Relaxed structures: Al4HfZrC5

Biaxial strain was applied to Al4HfZrC5 in the (0001) plane. Positive strain is tensile. The atoms and the rest of the lattice relaxed, so that the only stress is the imposed one.

Al4HfZrC5 (R3m), -1% biaxial strain in the (0001) plane, relaxed in PBEsol (VASP):
{"group": "R3m", "cell": {"a": 3.288, "c": 40.935}, "sites": [["Al", "3a", 0, 0, 0.3107], ["Al", "3a", 0, 0, 0.4117], ["Al", "3a", 0, 0, 0.5885], ["Al", "3a", 0, 0, 0.6894], ["C", "3a", 0, 0, 0.2332], ["C", "3a", 0, 0, 0.3642], ["C", "3a", 0, 0, 0.4993], ["C", "3a", 0, 0, 0.636], ["C", "3a", 0, 0, 0.7672], ["Hf", "3a", 0, 0, 0.1339], ["Zr", "3a", 0, 0, 0.8659]]}

Al4HfZrC5 (R3m), -2% biaxial strain in the (0001) plane, relaxed in PBEsol (VASP):
{"group": "R3m", "cell": {"a": 3.255, "c": 41.125}, "sites": [["Al", "3a", 0, 0, 0.3108], ["Al", "3a", 0, 0, 0.4116], ["Al", "3a", 0, 0, 0.5886], ["Al", "3a", 0, 0, 0.6894], ["C", "3a", 0, 0, 0.2333], ["C", "3a", 0, 0, 0.3643], ["C", "3a", 0, 0, 0.4993], ["C", "3a", 0, 0, 0.6359], ["C", "3a", 0, 0, 0.7671], ["Hf", "3a", 0, 0, 0.1339], ["Zr", "3a", 0, 0, 0.8659]]}

Al4HfZrC5 (R3m), -3% biaxial strain in the (0001) plane, relaxed in PBEsol (VASP):
{"group": "R3m", "cell": {"a": 3.221, "c": 41.32}, "sites": [["Al", "3a", 0, 0, 0.3107], ["Al", "3a", 0, 0, 0.4113], ["Al", "3a", 0, 0, 0.5885], ["Al", "3a", 0, 0, 0.6892], ["C", "3a", 0, 0, 0.233], ["C", "3a", 0, 0, 0.3642], ["C", "3a", 0, 0, 0.5007], ["C", "3a", 0, 0, 0.6355], ["C", "3a", 0, 0, 0.7666], ["Hf", "3a", 0, 0, 0.8662], ["Zr", "3a", 0, 0, 0.1341]]}

Al4HfZrC5 (R3m), -3% biaxial strain in the (0001) plane, other dimensions held, relaxed in PBEsol (VASP):
{"group": "R3m", "cell": {"a": 3.221, "c": 40.749}, "sites": [["Al", "3a", 0, 0, 0.3107], ["Al", "3a", 0, 0, 0.4112], ["Al", "3a", 0, 0, 0.5886], ["Al", "3a", 0, 0, 0.6892], ["C", "3a", 0, 0, 0.2332], ["C", "3a", 0, 0, 0.364], ["C", "3a", 0, 0, 0.5007], ["C", "3a", 0, 0, 0.6358], ["C", "3a", 0, 0, 0.7664], ["Hf", "3a", 0, 0, 0.8663], ["Zr", "3a", 0, 0, 0.134]]}
